Relaxed structures: TeSe3O

Biaxial strain was applied to TeSe3O in the (001) plane. Positive strain is tensile. Indices refer to the conventional cell of the ordered crystal (P1). The atoms and the rest of the lattice relaxed, so that the only stress is the imposed one.

TeSe3O (P1), relaxed in PBEsol (VASP):
10
Lattice="-4.0592 0.0057 -0.0007 0.3594 -6.2297 -0.0025 1.5289 1.8735 9.4567" pbc="T T T"
O -1.177 -4.928 0.043
Se -1.531 -1.851 0.592
Se -2.825 -5.538 2.37
Se 0.311 -2.834 3.211
Se -0.4 -0.627 3.812
Se -2.152 -3.504 4.927
Se 0.365 -4.25 6.612
Te 0.251 -1.792 7.963
O -1.695 -2.086 8.292
Te -2.099 -4.295 9.345

TeSe3O (P1), -1.5% biaxial strain in the (001) plane, relaxed in PBEsol (VASP):
10
Lattice="-3.9994 0.0052 -0.0048 0.3535 -6.1371 -0.0113 1.5165 1.86 9.5434" pbc="T T T"
O -1.191 -4.861 0.004
Se -1.527 -1.853 0.606
Se -2.765 -5.445 2.361
Se 0.312 -2.791 3.257
Se -0.392 -0.584 3.854
Se -2.081 -3.463 4.978
Se 0.357 -4.188 6.674
Te 0.277 -1.723 8.011
O -1.683 -2.027 8.351
Te -2.052 -4.229 9.426

TeSe3O (P1), +1.5% biaxial strain in the (001) plane, relaxed in PBEsol (VASP):
10
Lattice="-4.1212 0.0053 0.0045 0.3642 -6.324 0.0004 1.5406 1.8969 9.3926" pbc="T T T"
O -1.158 -4.997 0.075
Se -1.539 -1.848 0.575
Se -2.888 -5.636 2.377
Se 0.308 -2.874 3.171
Se -0.409 -0.67 3.772
Se -2.225 -3.535 4.888
Se 0.372 -4.299 6.567
Te 0.213 -1.855 7.931
O -1.701 -2.14 8.253
Te -2.154 -4.359 9.285

TeSe3O (P1), +3% biaxial strain in the (001) plane, relaxed in PBEsol (VASP):
10
Lattice="-4.1821 0.005 0.009 0.3693 -6.4147 0.0105 1.5506 1.9104 9.3306" pbc="T T T"
O -1.14 -5.065 0.106
Se -1.549 -1.85 0.563
Se -2.955 -5.733 2.393
Se 0.303 -2.907 3.142
Se -0.421 -0.706 3.74
Se -2.295 -3.563 4.855
Se 0.378 -4.351 6.522
Te 0.183 -1.931 7.896
O -1.705 -2.202 8.217
Te -2.211 -4.437 9.24

TeSe3O (P1), +3% biaxial strain in the (001) plane, other dimensions held, relaxed in PBEsol (VASP):
10
Lattice="-4.1821 0.0054 0 0.3696 -6.4174 -0.0036 1.5738 1.9316 9.4547" pbc="T T T"
O -1.14 -5.072 0.083
Se -1.546 -1.852 0.563
Se -2.956 -5.741 2.383
Se 0.317 -2.911 3.194
Se -0.424 -0.705 3.752
Se -2.292 -3.549 4.908
Se 0.396 -4.313 6.607
Te 0.213 -1.912 8.001
O -1.675 -2.177 8.313
Te -2.188 -4.425 9.35
